Computed properties of YInTe2 (Amm2)

This crystal was modelled from YAlTe2 (Pm) by replacing Al by In.

Method
The geometry is from PBEsol (Quantum ESPRESSO, 50 Ry cutoff) under symmetry constraints. Values from the hybrid HSE06 (VASP), the machine-learned potential PET-MAD-S 1.6 and r2SCAN (VASP) follow a separate relaxation.

Computing times, on virtual CPUs of a shared Intel Xeon server
Method | k-points | One run
PBEsol (Quantum ESPRESSO) | 7×7×5 | 3.7 min on 1 CPU
r2SCAN (VASP) | 7×7×5 | not given
MS-PBEl (VASP) | 7×7×5 | not given
HSEsol (VASP) | 4×4×3 | not given
HSE06 (VASP) | 4×4×3 | not given
PET-MAD-S 1.6 | n/a | under 1 s on 1 CPU
One run is the wall time to compute the 4-atom cell from scratch, at fixed geometry with those k-points, plus any analysis of its bands, orbitals and charges, which differs between methods. Semilocal runs correct the energies, forces and stresses of HSE06 (VASP) for a coarse k-mesh, and a single run's time leaves them out.

Spin-orbit coupling is left out of the properties listed below, though the crystal holds Te. The HSE06 k-mesh is coarse, which can put its gap about 0.1 eV off.

Structure
The crystal is orthorhombic, Amm2 (No. 38), with a = 4.490 Å, b = 4.232 Å, c = 11.648 Å. Its sites are In 2b (1/2, 0, 0.1695); Y 2a (0, 0, 0.9804); Te 2a (0, 0, 0.6896), 2b (1/2, 0, 0.4129).

Properties
Property | PBEsol | HSE06 | PET-MAD-S 1.6 | r2SCAN
Band gap (eV) | 0.00 | 0.33 | n/a | 0.13
Formation energy (eV/atom) | −0.968 | −1.102 | −1.106 | −1.114
Volume per atom (Å³) | 27.67 | 28.66 | 29.29 | 29.10
Bulk modulus (GPa) | 56 | n/a | 46 | 50
Harmonic-mean electron mass (m_e) | n/a | 0.087 | n/a | n/a
Harmonic-mean hole mass (m_e) | n/a | 0.12 | n/a | n/a
Shear modulus (GPa) | 34 | n/a | 25 | 31
Debye temperature from elasticity (K) | 242 | n/a | 213 | 235
Highest TO phonon at Γ (cm⁻¹) | 169 | n/a | 168 | 169

It has no band gap in PBEsol.

Stability
At 0 K, PBEsol finds no imaginary vibration at the zone centre.